Relaxed structures: SrZrO3

In SrZrO3, every Sr atom was replaced by Ca or Ba. Each began in the structure of SrZrO3, and the atoms and the lattice relaxed within its symmetry.

CaZrO3 (Cmcm), unstable to distortion according to a learned potential, relaxed in PBEsol (Quantum ESPRESSO):
{"group": "Cmcm", "cell": {"a": 7.98, "b": 8.044, "c": 8.051}, "sites": [["Ca", "4c", 0, 0.0191, 0.75], ["Ca", "4c", 0, 0.4877, 0.75], ["O", "8e", 0.1827, 0.5, 0], ["O", "8f", 0, 0.1879, 0.0534], ["O", "8g", 0.1868, 0.2421, 0.75], ["Zr", "8d", 0.25, 0.25, 0]]}

CaZrO3 (Cmcm), held on the lattice of SrZrO3, relaxed in r2SCAN (VASP):
{"group": "Cmcm", "cell": {"a": 8.184, "b": 8.277, "c": 8.247}, "sites": [["Ca", "4c", 0, 0.0178, 0.75], ["Ca", "4c", 0, 0.4828, 0.75], ["O", "8e", 0.1891, 0.5, 0], ["O", "8f", 0, 0.192, 0.0489], ["O", "8g", 0.1906, 0.2423, 0.75], ["Zr", "8d", 0.25, 0.25, 0]]}

CaZrO3 (Cmcm), held on the lattice of SrZrO3, relaxed in PBEsol (Quantum ESPRESSO):
{"group": "Cmcm", "cell": {"a": 8.13, "b": 8.228, "c": 8.197}, "sites": [["Ca", "4c", 0, 0.0182, 0.75], ["Ca", "4c", 0, 0.4791, 0.75], ["O", "8e", 0.1876, 0.5, 0], ["O", "8f", 0, 0.1903, 0.0497], ["O", "8g", 0.1886, 0.2425, 0.75], ["Zr", "8d", 0.25, 0.25, 0]]}
